Relaxed structures: Ni4S5F3

In Ni4S5F3, every Ni atom was replaced by Co, Zn or Pd. Each began in the structure of Ni4S5F3, and the atoms and the lattice relaxed within its symmetry.

Zn4S5F3 (Imm2), held on the lattice of Ni4S5F3, relaxed in PBE (Quantum ESPRESSO):
{"group": "Imm2", "cell": {"a": 6.473, "b": 7.283, "c": 8.764}, "sites": [["F", "2a", 0, 0, 0.0287], ["F", "2a", 0, 0, 0.4142], ["F", "2b", 0, 0.5, 0.586], ["S", "2b", 0, 0.5, 0.1148], ["S", "8e", 0.2497, 0.2991, 0.2386], ["Zn", "2a", 0, 0, 0.6349], ["Zn", "2b", 0, 0.5, 0.3756], ["Zn", "4c", 0.2086, 0, 0.1957]]}
